SrPt2Cd3 (P6/mmm)

SrPt2Cd3 was modelled from SrPt2Au3 (P6/mmm) by replacing Au by Cd.

How was it computed?
The DFT code relaxed the cell in r2SCAN, with the DFT code's soft PAW datasets, plane waves to 500 eV, Gaussian smearing of 0.1 eV. A copy was also relaxed with PBEsol.

Computing times, on virtual CPUs of a shared AMD EPYC server
Method | k-points | One run
r2SCAN | 8×8×8 | 34 s on 1 CPU
PBEsol | 8×8×8 | 30 s on 1 CPU
r2SCAN+SOC | 8×8×8 | 53 s on 2 CPUs
HSE06 | 7×7×7 | 30 s on 8 CPUs
One run is the wall time to compute the 6-atom cell from scratch, at fixed geometry with those k-points, plus any analysis of its bands, orbitals and charges, which differs between methods.

The plasma energy is the unscreened one, from the bands' slopes on the Fermi surface, which was sampled on a fine grid of its own, and not on the k-mesh. It is not the plasmon's energy, which is shifted by transitions between bands. Among metals that have been measured, Drude fits to optical data mostly come within 10% of such values for simple and noble metals. They are up to about 40% lower for transition metals and their compounds, and lower still for strongly correlated ones. The mean over directions is a root mean square, and can be far from the value in any one direction: here the values in the basal plane and along c differ by a factor of up to 1.5. Spin-orbit coupling can matter with Pt: in tests on metals with 5d elements, it lowered the plasma energy by 5% typically and 17% at most. The product ρλ of resistivity and mean free path follows from the Fermi surface alone, which was sampled on a fine grid of its own, and not on the k-mesh. It assumes one mean free path λ for all electrons, and gives neither ρ nor λ by itself. The smaller it is, the less resistivity a thin film's or wire's surfaces add. As a guide to real films it is rough: among metals that have been measured, fits to resistivity against thickness match it for some, and are larger for most, at times tenfold. The mean over directions is a harmonic one, and can be far from the value in any one direction: here the values in the basal plane and along c differ by a factor of up to 2.0. Spin-orbit coupling can matter with Pt: in tests on W and Pt, it raised ρλ by 10 to 25%.

Where are the atoms?
data_SrPt2Cd3
_symmetry_space_group_name_H-M 'P6/mmm'
_symmetry_Int_Tables_number 191
_cell_length_a 5.876
_cell_length_b 5.876
_cell_length_c 4.418
_cell_angle_alpha 90
_cell_angle_beta 90
_cell_angle_gamma 120
loop_
_atom_site_label
_atom_site_fract_x
_atom_site_fract_y
_atom_site_fract_z
Sr1 0 0 0
Pt1 0.3333 0.6667 0
Cd1 0 0.5 0.5

What does the calculation predict?
Property | Method and value
Formation energy (eV/atom) | r2SCAN gives −0.519, PBEsol gives −0.442
Volume per atom (Å³) | r2SCAN gives 22.02, PBEsol gives 21.40
Drude plasma energy (mean over directions), in eV | r2SCAN gives 6.25, PBEsol gives 6.14
Resistivity times mean free path, ρλ (mean over directions), in 10⁻¹⁶ Ω m² | r2SCAN gives 12.2, PBEsol gives 12.0

It has no band gap in r2SCAN. It has none in HSE06 either.

What is known of its stability?
At 0 K, r2SCAN finds no imaginary vibration at the zone centre, though the machine-learned potential SevenNet-l3i5 finds a vibration that is very soft or unstable.